Relaxed structures: TaS2

The amount of Zn in TaS2 was varied, by putting it in place of one Ta atom in cells of 54, 27 and 12 atoms. In each cell the atoms and the lattice relaxed.

Zn substituting for Ta in TaS2 (P-3m1), 5.56% Zn, relaxed in r2SCAN+D3(BJ):
{"group": "R-3m", "cell": {"a": 10.148, "c": 35.396}, "sites": [["S", "18h", 0.1073, 0.5536, 0.6245], ["S", "18h", 0.1095, 0.5548, 0.1251], ["S", "18h", 0.1097, 0.5548, 0.9579], ["S", "18h", 0.1104, 0.2207, 0.7894], ["S", "18h", 0.1106, 0.2212, 0.6242], ["S", "18h", 0.1111, 0.5555, 0.7909], ["Ta", "3b", 0, 0, 0.5], ["Ta", "6c", 0, 0, 0.1668], ["Ta", "6c", 0, 0, 0.3327], ["Ta", "18f", 0, 0.3297, 0], ["Ta", "18g", 0, 0.3413, 0.5], ["Zn", "3a", 0, 0, 0]]}

Zn substituting for Ta in TaS2 (P-3m1), 5.56% Zn, relaxed in rVV10:
{"group": "R-3m", "cell": {"a": 10.282, "c": 35.507}, "sites": [["S", "18h", 0.1062, 0.5531, 0.6241], ["S", "18h", 0.1096, 0.5548, 0.1246], ["S", "18h", 0.1101, 0.555, 0.9573], ["S", "18h", 0.1104, 0.2207, 0.7889], ["S", "18h", 0.1106, 0.2212, 0.6237], ["S", "18h", 0.1109, 0.5555, 0.7904], ["Ta", "3b", 0, 0, 0.5], ["Ta", "6c", 0, 0, 0.1667], ["Ta", "6c", 0, 0, 0.3327], ["Ta", "18f", 0, 0.3307, 0], ["Ta", "18g", 0, 0.3414, 0.5], ["Zn", "3a", 0, 0, 0]]}

Zn substituting for Ta in TaS2 (P-3m1), 5.56% Zn, relaxed in HSE06+D3(BJ):
{"group": "R-3m", "cell": {"a": 9.983, "c": 34.042}, "sites": [["S", "18h", 0.107, 0.5535, 0.6224], ["S", "18h", 0.1091, 0.5545, 0.1233], ["S", "18h", 0.1099, 0.5549, 0.9559], ["S", "18h", 0.1101, 0.2201, 0.7869], ["S", "18h", 0.1107, 0.2215, 0.622], ["S", "18h", 0.1111, 0.2222, 0.1224], ["Ta", "3b", 0, 0, 0.5], ["Ta", "6c", 0, 0, 0.167], ["Ta", "6c", 0, 0, 0.3329], ["Ta", "18f", 0, 0.3301, 0], ["Ta", "18g", 0, 0.3439, 0.5], ["Zn", "3a", 0, 0, 0]]}

Zn substituting for Ta in TaS2 (P-3m1), 11.1% Zn, relaxed in r2SCAN+D3(BJ):
{"group": "R-3m", "cell": {"a": 10.212, "c": 17.648}, "sites": [["S", "18h", 0.107, 0.5535, 0.5822], ["S", "18h", 0.1092, 0.5546, 0.9162], ["S", "18h", 0.1105, 0.221, 0.5823], ["Ta", "6c", 0, 0, 0.3316], ["Ta", "18f", 0, 0.3287, 0], ["Zn", "3a", 0, 0, 0]]}

Zn substituting for Ta in TaS2 (P-3m1), 11.1% Zn, relaxed in rVV10:
{"group": "R-3m", "cell": {"a": 10.355, "c": 17.671}, "sites": [["S", "18h", 0.1059, 0.553, 0.5814], ["S", "18h", 0.1096, 0.5548, 0.9149], ["S", "18h", 0.1105, 0.2209, 0.5813], ["Ta", "6c", 0, 0, 0.3314], ["Ta", "18f", 0, 0.3297, 0], ["Zn", "3a", 0, 0, 0]]}

Zn substituting for Ta in TaS2 (P-3m1), 11.1% Zn, relaxed in HSE06+D3(BJ):
{"group": "R-3m", "cell": {"a": 10.049, "c": 16.985}, "sites": [["S", "18h", 0.1068, 0.5534, 0.578], ["S", "18h", 0.109, 0.5545, 0.9122], ["S", "18h", 0.1105, 0.221, 0.5782], ["Ta", "6c", 0, 0, 0.3319], ["Ta", "18f", 0, 0.3287, 0], ["Zn", "3a", 0, 0, 0]]}

Zn substituting for Ta in TaS2 (P-3m1), 25% Zn, relaxed in r2SCAN+D3(BJ):
{"group": "P-3m1", "cell": {"a": 6.91, "c": 5.78}, "sites": [["S", "2d", "1/3", "2/3", 0.2552], ["S", "6i", 0.1698, 0.3397, 0.7527], ["Ta", "3e", 0, 0.5, 0], ["Zn", "1a", 0, 0, 0]]}

Zn substituting for Ta in TaS2 (P-3m1), 25% Zn, relaxed in rVV10:
{"group": "P-3m1", "cell": {"a": 7.014, "c": 5.785}, "sites": [["S", "2d", "1/3", "2/3", 0.2584], ["S", "6i", 0.1705, 0.3409, 0.7497], ["Ta", "3e", 0, 0.5, 0], ["Zn", "1a", 0, 0, 0]]}

Zn substituting for Ta in TaS2 (P-3m1), 25% Zn, relaxed in HSE06+D3(BJ):
{"group": "P-3m1", "cell": {"a": 6.815, "c": 5.581}, "sites": [["S", "2d", "1/3", "2/3", 0.2657], ["S", "6i", 0.1699, 0.3398, 0.7414], ["Ta", "3e", 0, 0.5, 0], ["Zn", "1a", 0, 0, 0]]}
